Computed properties of YRh4CuGa2 (P4/mmm)

The starting structure is a calculated one from the Open Quantum Materials Database.

Method
We optimised the atoms and lattice with plane-wave r2SCAN in our DFT code, keeping the symmetry. We then ran the hybrid HSE06 (our DFT code) on the result. For comparison we relaxed it with PBEsol (our DFT code).

Computing times, on virtual CPUs of a shared AMD EPYC server
Method | k-points | One run
r2SCAN (our DFT code) | 9×9×6 | 61 s on 1 CPU
r2SCAN (VASP) | 9×9×6 | not given
PBEsol (our DFT code) | 9×9×6 | 41 s on 1 CPU
MS0 (VASP) | 9×9×6 | not given
r2SCAN+SOC (our DFT code) | 9×9×6 | 74 s on 2 CPUs
HISS+SOC (our DFT code) | 7×7×5 | 1.9 min on 16 CPUs
HSE06 (our DFT code) | 7×7×5 | 55 s on 4 CPUs
One run is the wall time to compute the 8-atom cell from scratch, at fixed geometry with those k-points, plus any analysis of its bands, orbitals and charges, which differs between methods.

The resistivity is only the part that phonons cause in a perfect, ordered crystal, by the Boltzmann equation with harmonic phonons and no thermal expansion. In tests, half of 74 compounds measured 1.1 to 2 times r2SCAN's value, or 1.2 to 2.1 times PBEsol's, in part from their defects. A quarter measured more, carbides often several times as much, and a few about a third less than was computed. The mean over directions is the inverse of the mean conductivity, and is near a polycrystal's value. HSE06 tends to make a metal's bands too wide and its moments too large, so a GGA is often nearer to measurement. The density of states is a broadened average over interpolated bands, and can be 20% or more from the value at the Fermi level itself.

Structure
data_YRh4CuGa2
_symmetry_space_group_name_H-M 'P4/mmm'
_symmetry_Int_Tables_number 123
_cell_length_a 4.344
_cell_length_b 4.344
_cell_length_c 6.231
_cell_angle_alpha 90
_cell_angle_beta 90
_cell_angle_gamma 90
loop_
_atom_site_label
_atom_site_fract_x
_atom_site_fract_y
_atom_site_fract_z
Cu1 0.5 0.5 0.5
Ga1 0 0 0.5
Ga2 0.5 0.5 0
Y1 0 0 0
Rh1 0 0.5 0.2726

Properties
Property | r2SCAN | HSE06 | PBEsol
Formation energy (eV/atom) | −0.638 | n/a | −0.597
Volume per atom (Å³) | 14.70 | n/a | 14.45
Resistivity from phonons at 300 K (mean over directions), in μΩ cm | n/a | n/a | 15.2
Bulk modulus (GPa) | n/a | n/a | 183
Density of states at E_F (states/eV per atom) | 0.44 | 0.30 | 0.47

It has no band gap in r2SCAN, and the states at the Fermi level are mainly Rh d. It has none in HISS+SOC or HSE06 either.

Stability
At 0 K, PBEsol finds no imaginary vibration in a supercell of 144 atoms.